Relaxed structures: SrMg2

In SrMg2, a fraction x of the Sr atoms was replaced by Ca. Every composition used one cell of 12 atoms with 4 of these sites, and the atoms and the lattice relaxed.

SrCa3Mg8 (P3m1), relaxed in PBEsol (VASP):
{"group": "P3m1", "cell": {"a": 6.25, "c": 10.044}, "sites": [["Ca", "1a", 0, 0, 0.4424], ["Ca", "1c", "2/3", "1/3", 0.5611], ["Ca", "1c", "2/3", "1/3", 0.9346], ["Mg", "1b", "1/3", "2/3", 0.4998], ["Mg", "1b", "1/3", "2/3", 0.9991], ["Mg", "3d", 0.1645, 0.329, 0.7472], ["Mg", "3d", 0.5026, 0.0053, 0.2528], ["Sr", "1a", 0, 0, 0.063]]}
